Computed properties of InGa3V4O16 (C2)

This crystal was built from InVO4 (P2/c) by replacing 75% of the In by Ga in an ordered pattern.

The geometry is from HSE06 (VASP, 520 eV cutoff) under symmetry constraints. Single-point runs followed with local-orbital PBEsol+U (SIESTA; U = 3.5 eV on V 3d). Values from r2SCAN (VASP) follow a separate relaxation.

Computing times, on virtual CPUs of a shared AMD EPYC server
Method | k-points | One run
HSE06 (VASP) | 2×2×2 | not given
r2SCAN (VASP) | 4×4×4 | not given
PBEsol+U (SIESTA) | 4×4×4 | 4.6 min on 4 CPUs
SCAN+rVV10 (VASP) | 4×4×4 | not given
mBJ (VASP) | 4×4×4 | not given
B1WC (VASP) | 2×2×2 | not given
PBEsol+DMFT (w2dynamics) | 6×6×6 | not given
One run is the wall time to compute the 24-atom cell from scratch, at fixed geometry with those k-points, plus any analysis of its bands, orbitals and charges, which differs between methods. Semilocal runs correct the energies, forces and stresses of HSE06 (VASP) for a coarse k-mesh, and a single run's time leaves them out. DMFT's k-points and times are for primitive cells, which can have fewer atoms, and one run covers its bands and all the iterations of its loop.

The HSE06 k-mesh is coarse, which can put its gap about 0.1 eV off.

data_InGa3V4O16
_symmetry_space_group_name_H-M 'C2'
_symmetry_Int_Tables_number 5
_cell_length_a 9.013
_cell_length_b 11.059
_cell_length_c 6.521
_cell_angle_alpha 90
_cell_angle_beta 132.71
_cell_angle_gamma 90
loop_
_atom_site_label
_atom_site_fract_x
_atom_site_fract_y
_atom_site_fract_z
O1 0.062 0.0671 0.3699
O2 0.0513 0.5611 0.3437
O3 0.1947 0.6868 0.1475
O4 0.2075 0.1914 0.1698
O5 0.2335 0.4319 0.1814
O6 0.2467 0.9221 0.1997
O7 0.0158 0.8231 0.3079
O8 0.019 0.3154 0.3119
V1 0.2553 0.7843 0.0042
V2 0 0.965 0.5
V3 0 0.4654 0.5
Ga1 0 0.531 0
In1 0 0.0329 0
Ga2 0.2578 0.2198 0.5146

At 0 K, the machine-learned potential PET-MAD-S 1.6+D3(BJ) finds it unstable against strain. Its HSE06 energy of mixing from InVO4 and GaVO4 in the P2/c structure is +13 meV/atom.

Band gap (eV): HSE06 gives 3.00, r2SCAN gives 1.88, PBEsol+U gives 1.91
Formation energy (eV/atom): HSE06 gives −2.124, r2SCAN gives −2.298
Volume per atom (Å³): HSE06 gives 9.95, r2SCAN gives 10.01
Harmonic-mean electron mass (m_e): r2SCAN gives 1.979

In HSE06 the gap is direct in this ordered cell; the valence edge is mainly O p; the conduction edge is mainly V d. Dynamical mean-field theory (PBEsol+DMFT in w2dynamics; U = 5.8 eV and J = 0.64 eV on V d; a static U of 8 eV on O p) describes the paramagnet at 600 K. Such results depend on U and J, and a gap is typically 0.6 eV off. The paramagnet is an insulator, whose states are 2% V d just below the gap and 78% just above. It has a gap of about 2.5 eV and no large unscreened d moment.